Relaxed structures: Ba2SrCa

In Ba2SrCa, every Ca atom was replaced by Na or Y. Each began in the structure of Ba2SrCa, and the atoms and the lattice relaxed within its symmetry.

Ba2SrCa (Cmmm), relaxed in PBEsol (our DFT code):
{"group": "Cmmm", "cell": {"a": 4.805, "b": 6.545, "c": 13.067}, "sites": [["Ba", "4k", 0, 0, 0.258], ["Ca", "2c", 0, 0.5, 0.5], ["Sr", "2b", 0, 0.5, 0]]}

Ba2SrCa (Cmmm), relaxed in LDA (GPAW):
{"group": "Cmmm", "cell": {"a": 4.677, "b": 6.407, "c": 12.818}, "sites": [["Ba", "4k", 0, 0, 0.2579], ["Ca", "2c", 0, 0.5, 0.5], ["Sr", "2b", 0, 0.5, 0]]}

Ba2SrCa (Cmmm), relaxed in AM05 (SIESTA):
{"group": "Cmmm", "cell": {"a": 4.698, "b": 6.545, "c": 13.041}, "sites": [["Ba", "4k", 0, 0, 0.257], ["Ca", "2c", 0, 0.5, 0.5], ["Sr", "2b", 0, 0.5, 0]]}

Ba2SrNa (started in Cmmm), relaxed in PBEsol (our DFT code) (doubtful: it relaxed to a cell whose proportions differ from the given one's by over 8%):
{"group": "P4/mmm", "cell": {"a": 4.371, "c": 11.08}, "sites": [["Ba", "2g", 0, 0, 0.2741], ["Na", "1d", 0.5, 0.5, 0.5], ["Sr", "1c", 0.5, 0.5, 0]]}

Ba2SrNa (Cmmm), relaxed in LDA (GPAW):
{"group": "Cmmm", "cell": {"a": 5.982, "b": 5.987, "c": 10.966}, "sites": [["Ba", "4k", 0, 0, 0.2754], ["Na", "2c", 0, 0.5, 0.5], ["Sr", "2b", 0, 0.5, 0]]}

Ba2SrY (Cmmm), relaxed in PBEsol (our DFT code):
{"group": "Cmmm", "cell": {"a": 4.515, "b": 6.363, "c": 12.854}, "sites": [["Ba", "4k", 0, 0, 0.269], ["Sr", "2b", 0, 0.5, 0], ["Y", "2c", 0, 0.5, 0.5]]}

Ba2SrY (Cmmm), relaxed in LDA (GPAW):
{"group": "Cmmm", "cell": {"a": 4.417, "b": 6.249, "c": 12.625}, "sites": [["Ba", "4k", 0, 0, 0.2682], ["Sr", "2b", 0, 0.5, 0], ["Y", "2c", 0, 0.5, 0.5]]}

Ba2SrNa (Cmmm), held on the lattice of Ba2SrCa, relaxed in r2SCAN (our DFT code):
{"group": "Cmmm", "cell": {"a": 5.036, "b": 6.694, "c": 13.388}, "sites": [["Ba", "4k", 0, 0, 0.2648], ["Na", "2c", 0, 0.5, 0.5], ["Sr", "2b", 0, 0.5, 0]]}

Ba2SrNa (Cmmm), held on the lattice of Ba2SrCa, relaxed in PBEsol (our DFT code):
{"group": "Cmmm", "cell": {"a": 4.807, "b": 6.544, "c": 13.068}, "sites": [["Ba", "4k", 0, 0, 0.2621], ["Na", "2c", 0, 0.5, 0.5], ["Sr", "2b", 0, 0.5, 0]]}

Ba2SrNa (Cmmm), held on the lattice of Ba2SrCa, relaxed in LDA (GPAW):
{"group": "Cmmm", "cell": {"a": 4.671, "b": 6.41, "c": 12.825}, "sites": [["Ba", "4k", 0, 0, 0.2626], ["Na", "2c", 0, 0.5, 0.5], ["Sr", "2b", 0, 0.5, 0]]}
